Relaxed structures from a DFT study of Zr on Ga's site in GaSb (F-43m)

They can include metastable forms and reference structures, such as a clean host or a free molecule. Learned potentials proposed many of the starting structures, and made any amorphous part.

A periodic cell (Ga26Sb27Zr, charge +1), relaxed in r2SCAN+rVV10:
54
Lattice="9.157 0 -9.157 0 9.157 -9.157 9.157 9.157 0" pbc="T T T"
Ga 12.11 12.143 -18.275
Ga 15.188 15.224 -18.132
Sb 10.431 10.523 -17.037
Sb 16.86 16.871 -16.785
Sb 13.661 13.651 -16.736
Ga 12.089 9.255 -15.382
Ga 9.196 12.145 -15.359
Ga 9.154 6.101 -15.232
Ga 6.118 9.179 -15.23
Ga 15.306 12.231 -15.215
Ga 12.233 15.302 -15.239
Sb 10.687 7.69 -13.757
Sb 13.679 10.7 -13.793
Sb 10.737 13.651 -13.809
Sb 7.662 10.723 -13.729
Sb 16.814 13.732 -13.669
Sb 13.767 16.792 -13.704
Ga 9.35 15.222 -12.274
Ga 6.142 6.12 -12.169
Ga 12.22 6.158 -12.235
Ga 3.086 9.18 -12.194
Ga 9.169 9.179 -12.2
Ga 15.313 9.463 -12.161
Ga 12.259 12.231 -12.165
Ga 9.196 3.049 -12.133
Sb 10.733 4.636 -10.662
Sb 7.655 7.668 -10.659
Sb 13.769 7.672 -10.668
Sb 10.701 10.704 -10.676
Sb 7.641 13.744 -10.674
Sb 13.796 13.736 -10.652
Sb 4.585 10.724 -10.648
Sb 10.688 16.876 -10.607
Sb 17.072 10.642 -10.392
Ga 3.078 6.105 -9.152
Ga 6.174 3.049 -9.116
Ga 9.171 6.122 -9.143
Ga 6.116 9.179 -9.143
Ga 12.227 9.2 -9.113
Ga 9.2 12.22 -9.112
Sb 7.653 4.635 -7.582
Sb 10.698 7.646 -7.616
Sb 4.559 7.691 -7.624
Sb 7.64 10.702 -7.61
Sb 13.764 10.71 -7.603
Sb 10.701 13.766 -7.61
Ga 3.057 3.063 -6.095
Ga 6.081 6.154 -6.093
Ga 9.201 9.197 -6.082
Sb 4.573 4.613 -4.583
Sb 7.65 7.663 -4.541
Sb 10.709 10.709 -4.544
Ga 6.08 3.069 -3.076
Zr 7.79 7.705 -1.364

A periodic cell (Ga26Sb27Zr, charge -1), relaxed in r2SCAN+rVV10:
54
Lattice="9.157 0 -9.157 0 9.157 -9.157 9.157 9.157 0" pbc="T T T"
Ga 15.127 15.238 -18.134
Sb 10.392 10.471 -17.072
Sb 16.849 16.87 -16.841
Sb 13.674 13.591 -16.744
Ga 12.123 9.343 -15.349
Ga 9.138 6.164 -15.241
Ga 15.31 12.194 -15.189
Ga 12.247 15.235 -15.239
Sb 10.703 7.715 -13.757
Sb 10.746 13.583 -13.814
Sb 13.791 10.635 -13.687
Sb 7.626 10.722 -13.747
Sb 16.825 13.75 -13.692
Sb 13.747 16.795 -13.721
Ga 9.37 15.215 -12.34
Ga 6.128 6.121 -12.184
Ga 12.199 6.177 -12.207
Ga 9.158 9.194 -12.213
Ga 12.288 12.188 -12.166
Ga 12.2 18.3 -12.195
Ga 9.152 3.03 -12.138
Ga 15.401 9.376 -12.044
Sb 10.711 4.615 -10.689
Sb 7.652 7.665 -10.663
Sb 4.572 10.718 -10.678
Sb 10.696 10.702 -10.658
Sb 7.663 13.807 -10.665
Sb 13.689 7.652 -10.59
Sb 13.774 13.751 -10.647
Sb 10.629 16.861 -10.622
Sb 17.212 10.695 -10.256
Ga 6.166 3.026 -9.165
Ga 3.071 6.162 -9.17
Ga 12.079 2.957 -9.131
Ga 9.166 6.102 -9.145
Ga 6.11 9.19 -9.147
Ga 12.208 9.191 -9.079
Ga 9.197 12.252 -9.118
Sb 7.613 4.619 -7.605
Sb 10.708 7.614 -7.602
Sb 4.56 7.715 -7.605
Sb 7.665 10.698 -7.612
Sb 13.746 10.74 -7.603
Sb 10.7 13.813 -7.61
Ga 9.174 2.966 -6.237
Ga 3.064 3.116 -6.082
Ga 6.109 6.184 -6.099
Ga 15.263 9.145 -6.119
Ga 9.237 9.185 -6.091
Sb 4.588 4.662 -4.563
Sb 7.742 7.638 -4.596
Sb 10.71 10.736 -4.553
Ga 6.106 3.11 -3.046
Zr 7.733 7.76 -1.43

A periodic cell (Ga26Sb27Zr, charge -1, atomic moments summing to 1.1 μB), relaxed in r2SCAN+rVV10:
54
Lattice="9.157 0 -9.157 0 9.157 -9.157 9.157 9.157 0" pbc="T T T"
Ga 12.097 12.116 -18.267
Ga 15.219 15.229 -18.148
Sb 10.391 10.471 -17.083
Sb 13.665 13.661 -16.767
Sb 16.879 16.9 -16.792
Ga 12.089 9.28 -15.385
Ga 9.207 12.12 -15.376
Ga 18.283 15.278 -15.251
Ga 6.124 9.152 -15.243
Ga 15.276 12.222 -15.226
Ga 12.228 15.269 -15.237
Sb 10.693 7.677 -13.763
Sb 13.703 10.671 -13.768
Sb 10.692 13.668 -13.797
Sb 7.646 10.723 -13.735
Sb 16.814 13.726 -13.693
Sb 13.755 16.794 -13.712
Ga 6.13 6.108 -12.183
Ga 12.228 6.175 -12.205
Ga 3.072 9.154 -12.181
Ga 9.167 9.176 -12.211
Ga 12.242 12.225 -12.199
Ga 9.331 15.247 -12.233
Ga 9.169 3.049 -12.134
Ga 15.335 9.41 -12.14
Sb 10.729 4.622 -10.673
Sb 7.652 7.653 -10.663
Sb 4.586 10.723 -10.665
Sb 10.705 10.697 -10.672
Sb 13.774 13.727 -10.659
Sb 13.75 7.692 -10.641
Sb 7.672 13.721 -10.632
Sb 10.684 16.919 -10.57
Sb 17.086 10.664 -10.381
Ga 3.064 6.122 -9.186
Ga 6.173 3.048 -9.148
Ga 9.175 6.111 -9.138
Ga 6.108 9.174 -9.143
Ga 12.232 9.202 -9.106
Ga 9.214 12.211 -9.103
Sb 7.638 4.62 -7.586
Sb 10.705 7.647 -7.61
Sb 4.556 7.675 -7.619
Sb 7.648 10.697 -7.607
Sb 13.771 10.723 -7.597
Sb 10.708 13.78 -7.605
Ga 3.075 3.087 -6.08
Ga 6.109 6.172 -6.082
Ga 9.215 9.204 -6.079
Sb 4.599 4.631 -4.555
Sb 7.673 7.696 -4.567
Sb 10.72 10.724 -4.537
Ga 6.12 3.089 -3.038
Zr 7.77 7.737 -1.383

A periodic cell (Ga26Sb27Zr, atomic moments summing to 0.6 μB), relaxed in r2SCAN+rVV10:
54
Lattice="9.157 0 -9.157 0 9.157 -9.157 9.157 9.157 0" pbc="T T T"
Ga 12.096 12.128 -18.277
Ga 15.155 15.234 -18.131
Sb 10.403 10.496 -17.065
Sb 16.852 16.87 -16.795
Sb 13.663 13.628 -16.738
Ga 12.095 9.292 -15.376
Ga 9.147 6.125 -15.237
Ga 6.114 9.164 -15.245
Ga 15.295 12.209 -15.202
Ga 12.234 15.277 -15.24
Sb 10.695 7.696 -13.76
Sb 13.726 10.649 -13.751
Sb 10.739 13.624 -13.814
Sb 7.65 10.72 -13.734
Sb 16.815 13.736 -13.684
Sb 13.758 16.794 -13.711
Ga 9.353 15.225 -12.314
Ga 6.133 6.116 -12.178
Ga 12.22 6.171 -12.223
Ga 3.069 9.164 -12.194
Ga 9.166 9.178 -12.204
Ga 12.273 12.204 -12.179
Ga 9.18 3.054 -12.133
Ga 15.366 9.416 -12.097
Sb 10.73 4.634 -10.67
Sb 7.652 7.661 -10.662
Sb 4.581 10.719 -10.661
Sb 10.698 10.704 -10.671
Sb 13.783 13.736 -10.655
Sb 7.649 13.774 -10.671
Sb 13.74 7.675 -10.637
Sb 10.675 16.865 -10.617
Sb 17.118 10.67 -10.347
Ga 3.074 6.123 -9.163
Ga 6.174 3.052 -9.132
Ga 9.174 6.12 -9.139
Ga 6.111 9.178 -9.145
Ga 12.224 9.207 -9.099
Ga 9.193 12.233 -9.122
Sb 7.64 4.635 -7.585
Sb 10.703 7.645 -7.608
Sb 4.554 7.696 -7.617
Sb 7.645 10.704 -7.615
Sb 13.764 10.727 -7.6
Sb 10.698 13.781 -7.612
Ga 9.191 2.974 -6.217
Ga 3.061 3.085 -6.089
Ga 6.09 6.171 -6.091
Ga 9.212 9.204 -6.085
Sb 4.582 4.63 -4.573
Sb 7.682 7.665 -4.564
Sb 10.71 10.725 -4.542
Ga 6.096 3.085 -3.059
Zr 7.79 7.706 -1.369

A periodic cell (Ga26Sb27Zr, charge -3), relaxed in r2SCAN+rVV10:
54
Lattice="9.157 0 -9.157 0 9.157 -9.157 9.157 9.157 0" pbc="T T T"
Ga 12.147 12.169 -18.253
Ga 15.35 15.392 -18.033
Sb 10.424 10.453 -17.113
Sb 13.783 13.729 -16.796
Sb 17.113 17.304 -16.757
Ga 9.185 12.061 -15.403
Ga 12.114 9.293 -15.339
Ga 12.285 15.251 -15.292
Ga 18.187 15.371 -15.302
Ga 15.274 12.217 -15.204
Sb 10.87 13.506 -13.926
Sb 10.695 7.654 -13.761
Sb 13.809 10.607 -13.697
Sb 7.622 10.701 -13.726
Sb 16.803 13.757 -13.705
Sb 13.72 16.793 -13.696
Ga 9.451 15.057 -12.429
Ga 6.099 6.095 -12.177
Ga 12.212 6.185 -12.184
Ga 9.168 9.154 -12.223
Ga 12.309 12.138 -12.179
Ga 9.101 3.039 -12.127
Ga 15.344 9.353 -11.999
Sb 7.754 13.819 -10.832
Sb 10.717 4.605 -10.689
Sb 7.641 7.642 -10.659
Sb 4.593 10.747 -10.684
Sb 10.67 10.699 -10.67
Sb 10.595 16.763 -10.714
Sb 13.635 7.696 -10.559
Sb 13.759 13.715 -10.63
Sb 17.196 10.677 -10.244
Ga 9.139 12.271 -9.186
Ga 12.19 15.291 -9.173
Ga 6.158 3.003 -9.127
Ga 9.171 6.084 -9.139
Ga 6.094 9.183 -9.146
Ga 12.152 9.202 -9.068
Sb 7.627 4.599 -7.586
Sb 10.659 7.626 -7.567
Sb 4.568 7.669 -7.603
Sb 7.642 10.713 -7.617
Sb 13.696 10.741 -7.573
Sb 10.624 13.808 -7.621
Ga 6.08 0.009 -6.085
Ga 3.008 3.14 -6.085
Ga 6.132 6.164 -6.064
Ga 9.15 9.169 -6.043
Sb 4.574 4.645 -4.56
Sb 10.669 10.744 -4.554
Sb 7.767 7.554 -4.503
Ga 6.133 3.114 -3.064
Ga 3.016 0.01 -3.023
Zr 7.634 7.727 -1.354

A periodic cell (Ga26Sb27Zr, charge -3, atomic moments summing to 1.1 μB), relaxed in r2SCAN+rVV10:
54
Lattice="9.157 0 -9.157 0 9.157 -9.157 9.157 9.157 0" pbc="T T T"
Ga 15.381 15.358 -18.173
Zr 9.729 9.733 -17.735
Sb 13.745 13.684 -16.902
Sb 16.944 16.967 -16.753
Sb 11.462 11.169 -16.057
Ga 12.141 15.092 -15.318
Ga 15.106 12.074 -15.232
Ga 18.195 15.237 -15.185
Sb 13.636 10.371 -13.834
Sb 10.527 13.625 -13.797
Sb 16.672 13.641 -13.781
Sb 13.642 16.707 -13.811
Sb 10.649 7.566 -13.679
Sb 7.551 10.66 -13.734
Ga 12.219 12.083 -12.387
Ga 15.202 15.212 -12.259
Ga 12.29 6.173 -12.154
Ga 9.137 9.16 -12.215
Ga 18.243 12.23 -12.201
Ga 6.161 12.268 -12.17
Ga 12.192 18.254 -12.243
Ga 15.353 9.342 -12.124
Ga 9.305 15.318 -12.134
Sb 4.595 10.673 -10.765
Sb 13.662 13.648 -10.807
Sb 10.669 4.638 -10.737
Sb 7.57 7.625 -10.732
Sb 10.685 10.694 -10.696
Sb 13.852 7.69 -10.628
Sb 7.683 13.827 -10.638
Sb 16.948 10.699 -10.504
Sb 10.685 16.946 -10.542
Ga 12.274 15.251 -9.273
Ga 9.128 6.135 -9.182
Ga 6.088 9.162 -9.164
Ga 12.223 9.163 -9.157
Ga 15.243 12.246 -9.238
Ga 9.182 12.233 -9.134
Sb 7.564 4.638 -7.655
Sb 4.612 7.579 -7.651
Sb 10.684 7.622 -7.63
Sb 7.623 10.693 -7.625
Sb 13.736 10.727 -7.629
Sb 10.684 13.83 -7.625
Ga 2.166 8.357 -6.96
Ga 8.989 2.852 -6.335
Ga 3.038 3.106 -6.107
Ga 15.202 9.092 -6.111
Ga 9.155 9.154 -6.087
Ga 6.147 6.173 -6.035
Sb 4.602 4.61 -4.554
Sb 10.679 10.719 -4.569
Sb 7.68 7.678 -4.464
Ga 2.955 2.969 -0.138

A periodic cell (Ga26Sb27Zr, charge -2, atomic moments summing to 0.6 μB), relaxed in r2SCAN+rVV10:
54
Lattice="9.157 0 -9.157 0 9.157 -9.157 9.157 9.157 0" pbc="T T T"
Ga 12.113 12.135 -18.243
Ga 15.27 15.381 -18.117
Sb 10.38 10.455 -17.094
Sb 13.751 13.713 -16.815
Sb 17.076 17.134 -16.764
Ga 12.09 9.284 -15.366
Ga 9.183 12.089 -15.386
Ga 9.101 6.16 -15.262
Ga 6.122 9.151 -15.26
Ga 12.275 15.258 -15.285
Ga 15.278 12.221 -15.23
Sb 10.787 13.587 -13.884
Sb 10.7 7.659 -13.751
Sb 13.762 10.628 -13.746
Sb 7.619 10.723 -13.724
Sb 16.808 13.741 -13.705
Sb 13.747 16.8 -13.719
Ga 9.392 15.132 -12.341
Ga 6.115 6.105 -12.186
Ga 12.211 6.168 -12.182
Ga 9.162 9.17 -12.223
Ga 12.278 12.176 -12.201
Ga 6.126 12.261 -12.176
Ga 12.194 18.289 -12.176
Ga 9.139 3.052 -12.132
Ga 15.3 9.353 -12.039
Sb 10.714 4.607 -10.67
Sb 7.645 7.65 -10.663
Sb 4.571 10.727 -10.668
Sb 10.688 10.697 -10.672
Sb 7.76 13.766 -10.739
Sb 13.633 7.74 -10.619
Sb 13.765 13.72 -10.65
Sb 10.605 16.816 -10.648
Sb 17.139 10.658 -10.343
Ga 6.174 3.023 -9.152
Ga 12.199 15.284 -9.187
Ga 9.166 6.101 -9.134
Ga 6.096 9.178 -9.144
Ga 12.181 9.224 -9.065
Ga 9.192 12.235 -9.137
Sb 7.622 4.611 -7.584
Sb 10.681 7.641 -7.586
Sb 4.551 7.67 -7.614
Sb 7.653 10.7 -7.615
Sb 13.747 10.742 -7.58
Sb 10.679 13.788 -7.604
Ga 3.05 3.11 -6.068
Ga 6.118 6.178 -6.064
Ga 9.186 9.181 -6.053
Sb 4.592 4.64 -4.54
Sb 7.729 7.623 -4.52
Sb 10.697 10.727 -4.532
Zr 7.688 7.721 -1.358

A periodic cell (Ga26Sb27Zr, charge -2, atomic moments summing to 1.6 μB), relaxed in r2SCAN+rVV10:
54
Lattice="9.157 0 -9.157 0 9.157 -9.157 9.157 9.157 0" pbc="T T T"
Ga 12.105 12.109 -18.281
Ga 15.268 15.268 -18.075
Sb 10.377 10.45 -17.102
Sb 13.68 13.667 -16.772
Sb 16.944 16.995 -16.772
Ga 12.093 9.268 -15.38
Ga 9.193 12.108 -15.37
Ga 18.275 15.291 -15.255
Ga 6.106 9.146 -15.249
Ga 15.276 12.216 -15.23
Ga 12.221 15.257 -15.249
Sb 13.709 10.67 -13.762
Sb 10.698 13.664 -13.793
Sb 10.701 7.663 -13.749
Sb 7.629 10.712 -13.73
Sb 16.803 13.73 -13.699
Sb 13.745 16.778 -13.72
Ga 6.128 6.112 -12.184
Ga 12.238 6.171 -12.193
Ga 3.063 9.147 -12.197
Ga 9.172 9.178 -12.213
Ga 12.241 12.216 -12.195
Ga 9.398 15.265 -12.199
Ga 9.16 3.047 -12.14
Ga 15.349 9.436 -12.132
Sb 10.726 4.619 -10.675
Sb 7.654 7.655 -10.661
Sb 13.775 7.678 -10.65
Sb 4.59 10.713 -10.68
Sb 10.703 10.694 -10.663
Sb 7.655 13.741 -10.663
Sb 13.77 13.731 -10.665
Sb 10.694 16.991 -10.52
Sb 17.096 10.665 -10.367
Ga 3.059 6.133 -9.189
Ga 6.164 3.043 -9.149
Ga 9.178 6.11 -9.135
Ga 6.106 9.177 -9.138
Ga 12.245 9.177 -9.123
Ga 9.183 12.227 -9.131
Sb 7.637 4.617 -7.589
Sb 4.569 7.663 -7.61
Sb 10.703 7.653 -7.61
Sb 7.655 10.693 -7.608
Sb 13.749 10.724 -7.598
Sb 10.691 13.781 -7.619
Ga 3.062 3.102 -6.087
Ga 6.121 6.166 -6.075
Ga 9.196 9.177 -6.065
Sb 4.596 4.628 -4.558
Sb 10.712 10.726 -4.553
Sb 7.669 7.67 -4.541
Ga 6.118 3.088 -3.041
Zr 7.699 7.662 -1.452

A periodic cell (Ga26Sb27Zr, charge -2, atomic moments summing to 0.6 μB), relaxed in r2SCAN+rVV10:
54
Lattice="9.157 0 -9.157 0 9.157 -9.157 9.157 9.157 0" pbc="T T T"
Ga 12.088 12.12 -18.276
Ga 15.185 15.275 -18.169
Sb 10.38 10.463 -17.094
Sb 13.687 13.652 -16.779
Sb 16.893 16.928 -16.829
Ga 12.108 9.325 -15.365
Ga 9.115 6.154 -15.26
Ga 15.276 18.3 -15.269
Ga 15.285 12.214 -15.215
Ga 12.238 15.244 -15.241
Sb 10.699 7.691 -13.765
Sb 10.709 13.637 -13.797
Sb 13.767 10.649 -13.713
Sb 7.63 10.726 -13.743
Sb 16.82 13.743 -13.702
Sb 13.744 16.803 -13.721
Ga 9.328 15.25 -12.278
Ga 6.122 6.115 -12.19
Ga 12.209 6.178 -12.196
Ga 3.042 9.141 -12.181
Ga 9.162 9.183 -12.218
Ga 12.265 12.203 -12.19
Ga 9.138 3.03 -12.137
Ga 15.379 9.374 -12.076
Sb 10.709 4.609 -10.693
Sb 7.651 7.654 -10.663
Sb 4.577 10.724 -10.679
Sb 10.696 10.701 -10.664
Sb 13.764 13.744 -10.652
Sb 7.681 13.763 -10.651
Sb 13.679 7.693 -10.612
Sb 10.629 16.912 -10.579
Sb 17.186 10.685 -10.283
Ga 6.168 3.026 -9.179
Ga 3.051 6.153 -9.193
Ga 9.17 6.097 -9.139
Ga 6.103 9.182 -9.145
Ga 12.205 9.196 -9.088
Ga 9.202 12.237 -9.117
Sb 7.614 4.608 -7.604
Sb 10.702 7.631 -7.601
Sb 4.553 7.69 -7.61
Sb 7.657 10.702 -7.614
Sb 13.755 10.735 -7.605
Sb 10.702 13.799 -7.607
Ga 9.194 2.963 -6.231
Ga 3.074 3.104 -6.079
Ga 6.118 6.178 -6.093
Ga 9.222 9.194 -6.089
Sb 4.597 4.652 -4.553
Sb 7.72 7.668 -4.607
Sb 10.71 10.736 -4.548
Ga 6.124 3.108 -3.032
Zr 7.717 7.78 -1.421

A periodic cell (Ga63Sb64Zr, charge +1), relaxed in r2SCAN+rVV10:
128
Lattice="-12.2093 0 12.2093 0 12.2093 12.2093 -12.2093 12.2093 0" pbc="T T T"
Ga -6.093 6.091 0.004
Ga -3.066 6.111 3.044
Ga -6.104 3.056 3.057
Ga -9.152 6.101 3.058
Ga -15.254 12.213 3.055
Sb -10.687 10.715 4.54
Sb -4.582 4.586 4.578
Sb -7.638 7.647 4.57
Sb -13.716 13.758 4.557
Ga -3.064 3.04 6.089
Ga -9.152 3.056 6.106
Ga -12.205 6.09 6.117
Ga -6.128 6.099 6.081
Ga -0.037 6.065 6.056
Ga -3.085 9.149 6.093
Ga -15.263 9.152 6.115
Ga -9.186 9.166 6.076
Ga -12.224 12.203 6.086
Ga -6.15 12.189 6.058
Ga -9.169 15.254 6.086
Sb -7.63 4.586 7.627
Sb -10.691 7.643 7.625
Sb -4.598 7.628 7.61
Sb -13.739 10.688 7.628
Sb -7.653 10.69 7.618
Sb -16.792 13.731 7.626
Sb -10.695 13.733 7.617
Sb -13.743 16.78 7.625
Ga -6.119 3.041 9.145
Ga -9.163 6.113 9.143
Ga -3.087 6.097 9.121
Ga -6.115 9.152 9.121
Ga -12.202 3.035 9.201
Ga -15.255 6.105 9.164
Ga -18.305 9.151 9.157
Ga -12.216 9.161 9.154
Ga -21.362 12.213 9.164
Ga -15.265 12.207 9.153
Ga -9.169 12.217 9.152
Ga -12.211 15.252 9.151
Ga -6.111 15.282 9.178
Ga -9.131 18.289 9.182
Sb -10.663 4.585 10.696
Sb -13.734 7.636 10.684
Sb -7.637 7.651 10.676
Sb -16.79 10.688 10.679
Sb -10.685 10.689 10.679
Sb -4.577 10.688 10.678
Sb -13.737 13.736 10.681
Sb -7.635 13.736 10.682
Sb -19.86 13.757 10.702
Sb -16.792 16.78 10.676
Sb -10.688 16.781 10.683
Sb -13.74 19.833 10.677
Zr -1.402 10.758 10.807
Ga -15.22 3.033 12.218
Ga -12.216 6.097 12.203
Ga -6.154 6.065 12.17
Ga -15.264 9.161 12.202
Ga -9.168 9.163 12.211
Ga -18.331 12.203 12.195
Ga -12.21 12.208 12.208
Ga -6.102 12.239 12.236
Ga -15.266 15.252 12.207
Ga -9.155 15.26 12.221
Ga -12.181 18.312 12.238
Ga -21.458 15.191 12.277
Ga -15.337 21.313 12.362
Sb -23.135 13.557 13.495
Sb -16.793 7.642 13.727
Sb -10.687 7.63 13.73
Sb -19.876 10.715 13.732
Sb -13.738 10.688 13.733
Sb -7.633 10.688 13.731
Sb -16.799 13.733 13.725
Sb -10.683 13.733 13.735
Sb -4.566 13.747 13.746
Sb -19.874 16.762 13.722
Sb -13.735 16.781 13.73
Sb -7.628 16.788 13.739
Sb -10.675 19.847 13.745
Sb -13.646 22.994 13.691
Sb -13.722 4.583 13.755
Sb -16.859 19.758 13.785
Ga -21.48 12.305 15.146
Ga -18.339 9.166 15.233
Ga -12.206 9.162 15.25
Ga -15.263 12.215 15.249
Ga -24.349 15.192 15.17
Ga -18.332 15.254 15.248
Ga -9.166 6.095 15.251
Ga -6.122 9.178 15.276
Ga -9.153 12.22 15.265
Ga -12.196 15.26 15.263
Ga -15.236 18.29 15.287
Ga -12.226 21.367 15.253
Sb -19.882 13.729 16.744
Sb -13.74 7.648 16.778
Sb -16.798 10.69 16.766
Sb -10.687 10.689 16.785
Sb -13.735 13.736 16.784
Sb -7.628 13.74 16.791
Sb -22.904 16.763 16.753
Sb -16.803 16.778 16.783
Sb -10.679 16.787 16.79
Sb -19.846 19.833 16.779
Sb -13.737 19.841 16.799
Sb -16.778 22.888 16.787
Ga -9.141 9.178 18.294
Ga -12.181 12.24 18.318
Ga -6.108 12.209 18.311
Ga -15.24 15.282 18.305
Ga -18.313 18.317 18.315
Sb -13.738 10.686 19.841
Sb -16.842 13.767 19.785
Sb -19.843 16.777 19.825
Sb -22.842 19.758 19.767
Sb -16.786 19.834 19.843
Sb -19.841 22.887 19.849
Sb -10.672 13.748 19.856
Sb -13.729 16.772 19.87
Ga -24.26 21.312 21.292
Ga -15.263 12.42 21.363
Sb -16.757 16.771 22.899
Sb -19.832 19.842 22.893
Sb -22.935 22.994 22.981
Sb -13.515 13.661 23.114
Ga -21.376 21.368 24.406

A periodic cell (Ga63Sb64Zr, charge -1, atomic moments summing to 1.1 μB), relaxed in r2SCAN+rVV10:
128
Lattice="-12.2093 0 12.2093 0 12.2093 12.2093 -12.2093 12.2093 0" pbc="T T T"
Ga -9.16 6.119 3.049
Ga -6.097 3.062 3.056
Sb -10.694 10.712 4.528
Sb -13.735 13.754 4.547
Sb -4.575 4.601 4.58
Sb -7.636 7.657 4.572
Ga -3.052 3.047 6.089
Ga -9.152 3.063 6.112
Ga -6.112 6.125 6.096
Ga -0.018 6.068 6.06
Ga -9.185 9.187 6.076
Ga -12.225 12.208 6.071
Ga -6.136 12.208 6.073
Sb -7.627 4.603 7.633
Sb -10.688 7.646 7.618
Sb -4.58 7.646 7.629
Sb -13.738 10.69 7.624
Sb -7.64 10.686 7.625
Sb -16.795 13.739 7.623
Sb -10.694 13.735 7.612
Sb -13.743 16.789 7.627
Ga -3.06 6.117 9.149
Ga -15.268 12.209 9.149
Ga -9.164 12.218 9.149
Ga -12.209 15.258 9.149
Ga -12.228 3.029 9.206
Ga -6.117 3.049 9.156
Ga -15.26 6.101 9.158
Ga -9.17 6.119 9.157
Ga -12.217 9.16 9.151
Ga -6.095 9.171 9.155
Ga -9.142 18.301 9.159
Sb -10.671 4.582 10.686
Sb -13.734 7.635 10.683
Sb -7.633 7.647 10.676
Sb -16.793 10.69 10.68
Sb -10.685 10.688 10.678
Sb -4.601 10.719 10.704
Sb -13.738 13.737 10.679
Sb -7.634 13.74 10.684
Sb -19.866 13.755 10.683
Sb -16.791 16.79 10.676
Sb -10.683 16.785 10.683
Sb -13.723 19.814 10.701
Zr -1.433 10.77 10.775
Ga -15.216 3.027 12.187
Ga -12.212 6.095 12.205
Ga -6.151 6.066 12.191
Ga -15.266 9.16 12.201
Ga -9.161 9.162 12.211
Ga -18.342 12.21 12.195
Ga -12.211 12.209 12.207
Ga -6.102 12.248 12.247
Ga -15.267 15.26 12.208
Ga -9.154 15.264 12.213
Ga -12.177 18.313 12.24
Ga -21.474 15.174 12.268
Ga -15.31 21.337 12.352
Sb -23.16 13.539 13.465
Sb -13.733 4.58 13.743
Sb -16.797 7.644 13.73
Sb -10.686 7.633 13.733
Sb -19.885 10.711 13.724
Sb -13.739 10.688 13.734
Sb -7.632 10.691 13.737
Sb -16.801 13.736 13.726
Sb -10.684 13.736 13.735
Sb -4.556 13.756 13.749
Sb -19.885 16.748 13.711
Sb -13.735 16.786 13.735
Sb -7.628 16.796 13.738
Sb -10.678 19.867 13.74
Sb -13.629 23.022 13.682
Sb -16.846 19.785 13.761
Ga -21.492 12.315 15.131
Ga -15.258 6.117 15.248
Ga -18.337 9.186 15.233
Ga -24.359 15.176 15.152
Ga -12.257 21.386 15.233
Ga -15.248 24.392 15.245
Ga -9.169 6.08 15.25
Ga -12.207 9.162 15.258
Ga -6.12 9.16 15.275
Ga -15.267 12.218 15.257
Ga -9.152 12.214 15.266
Ga -18.341 15.255 15.253
Ga -12.205 15.265 15.264
Ga -15.258 18.3 15.278
Sb -19.886 13.715 16.741
Sb -22.918 16.751 16.743
Sb -13.742 7.647 16.786
Sb -16.792 10.686 16.78
Sb -10.68 10.691 16.786
Sb -13.733 13.741 16.786
Sb -7.626 13.744 16.793
Sb -16.802 16.776 16.782
Sb -10.681 16.796 16.791
Sb -19.854 19.827 16.778
Sb -13.738 19.842 16.789
Sb -16.785 22.89 16.785
Ga -15.261 9.172 18.325
Ga -9.147 9.16 18.303
Ga -12.168 12.25 18.316
Ga -21.375 15.256 18.284
Ga -15.254 15.276 18.314
Ga -18.317 18.312 18.311
Ga -12.219 18.309 18.321
Ga -15.267 21.36 18.316
Ga -18.316 24.41 18.312
Sb -13.713 10.723 19.816
Sb -16.815 13.749 19.814
Sb -19.847 16.776 19.825
Sb -22.873 19.789 19.788
Sb -16.788 19.835 19.84
Sb -19.844 22.891 19.844
Sb -10.667 13.758 19.863
Sb -13.726 16.776 19.862
Ga -24.272 21.347 21.329
Ga -15.229 12.407 21.397
Ga -18.316 15.277 21.374
Ga -18.312 21.361 21.361
Ga -21.38 24.394 21.383
Sb -16.767 16.777 22.901
Sb -19.839 19.842 22.89
Sb -22.943 23.034 23.011
Sb -13.486 13.682 23.142
Ga -18.307 18.309 24.41
Ga -21.393 21.387 24.37
